CoIr2Ni3Si6 (P4mm)

This crystal was built from CoPt2Ni3Si6 (Pmm2; itself made from NiSi by substitution) by replacing Pt by Ir.

How was it computed?
VASP relaxed the cell in r2SCAN, with PBE PAW potentials (Si, Co, Ni, Ir), a 450 eV cutoff, Gaussian smearing of 0.1 eV. That geometry also served for the hybrid HSE06 (VASP). A copy was also relaxed with PBEsol (VASP).

Computing times, on virtual CPUs of a shared Intel Xeon server
Method | k-points | One run
r2SCAN (VASP) | 10×10×2 | 2.9 min on 8 CPUs
PBEsol (VASP) | 10×10×2 | 91 s on 4 CPUs
HSE06 (VASP) | 10×10×2 | 17 min on 16 CPUs
One run is the wall time to compute the 12-atom cell from scratch, at fixed geometry with those k-points, plus any analysis of its bands, orbitals and charges, which differs between methods. HSE06 (VASP) takes its exact exchange from every second k-point along each axis.

A machine-learned potential finds that this structure, once disturbed, distorts and gains at least 14 meV per atom. The properties listed below are for a state with no moment on Co or Ni. HSE06 tends to make a metal's bands too wide and its moments too large, so a GGA is often nearer to measurement. The density of states is a broadened average over interpolated bands, and can be 20% or more from the value at the Fermi level itself.

Where are the atoms?
The crystal is tetragonal (P4mm). Its primitive cell in POSCAR format:
CoIr2Ni3Si6
1.0
2.2408 0 2.2408
2.2408 0 -2.2408
0 14.5926 0
Si Co Ni Ir
6 1 3 2
Direct
0 0 0.0436
0.5 0.5 0.2816
0 0 0.3871
0.5 0.5 0.6225
0 0 0.7237
0.5 0.5 0.9432
0.5 0.5 0.0949
0 0 0.5689
0 0 0.8807
0.5 0.5 0.7829
0 0 0.2194
0.5 0.5 0.4515

What is known of its stability?
At 0 K, the machine-learned potential MACE-MPA-0 finds it unstable against strain.

What does the calculation predict?
Property | Method and value
Formation energy (eV/atom) | r2SCAN gives −0.418, PBEsol gives −0.541
Volume per atom (Å³) | r2SCAN gives 12.21, PBEsol gives 12.15
Density of states within 0.4 eV of E_F (states/eV per atom) | r2SCAN gives 0.48, HSE06 gives 0.29, PBEsol gives 0.52

It has no band gap in r2SCAN, and the states at the Fermi level are mainly Co d and Ir d. It has none in HSE06 either. VdW-DF2 in the program VASP disagrees on the formation energy, giving −0.154 eV/atom.